Relaxed structures: Sn2SSe

Sheets with different numbers of (001) layers were taken from layered Sn2SSe, stacked as in the bulk. Indices refer to the conventional cell of the ordered crystal (Pmc21). Each sheet stands free in vacuum, and its atoms and in-plane lattice relaxed.

Sn2SSe (Pmc21), relaxed in r2SCAN+rVV10 (VASP):
{"group": "Pmc2_1", "cell": {"a": 4.041, "b": 4.532, "c": 11.4}, "sites": [["S", "2b", 0.5, 0.2607, 0.1514], ["Se", "2a", 0, 0.2392, 0.8543], ["Sn", "2a", 0, 0.1108, 0.6162], ["Sn", "2b", 0.5, 0.3509, 0.3781]]}

Sn2SSe (Pmc21), relaxed in LDA (CP2K):
{"group": "Pmc2_1", "cell": {"a": 4.019, "b": 4.348, "c": 11.192}, "sites": [["S", "2b", 0.5, 0.2716, 0.1481], ["Se", "2a", 0, 0.2293, 0.8579], ["Sn", "2a", 0, 0.1192, 0.6155], ["Sn", "2b", 0.5, 0.3446, 0.3785]]}

A sheet of Sn2SSe (Pmc21), 1 layer, relaxed in r2SCAN+rVV10 (VASP):
4
Lattice="4.0635 0 0 0 4.4523 0 0 0 15.9796" pbc="T T F"
Sn 0 0.519 6.529
S 2.032 3.258 6.924
Se 0 1.016 9.176
Sn 2.032 2.916 9.473

A sheet of Sn2SSe (Pmc21), 1 layer, relaxed in LDA (CP2K):
4
Lattice="4.0972 0 0 0 4.2061 0 0 0 15.9796" pbc="T T F"
Sn 0 0.591 6.624
S 2.049 2.994 6.831
Se 0 0.872 9.277
Sn 2.049 2.825 9.368

A sheet of Sn2SSe (Pmc21), 2 layers, relaxed in r2SCAN+rVV10 (VASP):
8
Lattice="4.0515 0 0 0 4.4906 0 0 0 21.7191" pbc="T T F"
Sn 0 0.561 6.55
S 2.026 3.354 6.938
Se 0 1.088 9.212
Sn 2.026 2.959 9.518
Sn 0 3.93 12.252
S 2.026 1.151 12.597
Se 0 3.409 14.928
Sn 2.026 1.51 15.165

A sheet of Sn2SSe (Pmc21), 2 layers, relaxed in LDA (CP2K):
8
Lattice="4.0518 0 0 0 4.275 0 0 0 21.7191" pbc="T T F"
Sn 0 0.608 6.657
S 2.026 3.143 6.973
Se 0 0.993 9.311
Sn 2.026 2.864 9.547
Sn 0 3.673 12.235
S 2.026 1.145 12.484
Se 0 3.3 14.916
Sn 2.026 1.373 15.036

A sheet of Sn2SSe (Pmc21), 3 layers, relaxed in r2SCAN+rVV10 (VASP):
12
Lattice="4.0457 0 0 0 4.5044 0 0 0 27.4587" pbc="T T F"
Sn 0 0.534 6.569
S 2.023 3.341 6.959
Se 0 1.069 9.232
Sn 2.023 2.94 9.541
Sn 0 3.964 12.255
S 2.023 1.146 12.63
Se 0 3.41 14.946
Sn 2.023 1.548 15.234
Sn 0 0.53 17.968
S 2.023 3.322 18.314
Se 0 1.057 20.647
Sn 2.023 2.954 20.882

A sheet of Sn2SSe (Pmc21), 3 layers, relaxed in LDA (CP2K):
12
Lattice="4.0376 0 0 0 4.3019 0 0 0 27.4587" pbc="T T F"
Sn 0 0.579 6.733
S 2.019 3.145 7.057
Se 0 0.98 9.388
Sn 2.019 2.852 9.634
Sn 0 3.736 12.283
S 2.019 1.136 12.614
Se 0 3.298 14.967
Sn 2.019 1.442 15.211
Sn 0 0.559 17.887
S 2.019 3.114 18.138
Se 0 0.945 20.571
Sn 2.019 2.87 20.692

A sheet of Sn2SSe (Pmc21), 4 layers, relaxed in r2SCAN+rVV10 (VASP):
16
Lattice="4.044 0 0 0 4.5093 0 0 0 33.1982" pbc="T T F"
Sn 0 0.561 6.591
S 2.022 3.372 6.98
Se 0 1.097 9.254
Sn 2.022 2.969 9.562
Sn 0 3.998 12.274
S 2.022 1.174 12.652
Se 0 3.438 14.966
Sn 2.022 1.576 15.258
Sn 0 0.513 17.972
S 2.022 3.335 18.347
Se 0 1.067 20.664
Sn 2.022 2.93 20.952
Sn 0 3.949 23.686
S 2.022 1.153 24.03
Se 0 3.42 26.365
Sn 2.022 1.522 26.599

A sheet of Sn2SSe (Pmc21), 4 layers, relaxed in LDA (CP2K):
16
Lattice="4.032 0 0 0 4.3127 0 0 0 33.1982" pbc="T T F"
Sn 0 0.6 6.812
S 2.016 3.177 7.136
Se 0 1.006 9.468
Sn 2.016 2.878 9.714
Sn 0 3.777 12.359
S 2.016 1.162 12.698
Se 0 3.327 15.045
Sn 2.016 1.473 15.299
Sn 0 0.528 17.937
S 2.016 3.139 18.27
Se 0 0.971 20.626
Sn 2.016 2.826 20.87
Sn 0 3.727 23.543
S 2.016 1.162 23.795
Se 0 3.336 26.229
Sn 2.016 1.413 26.35
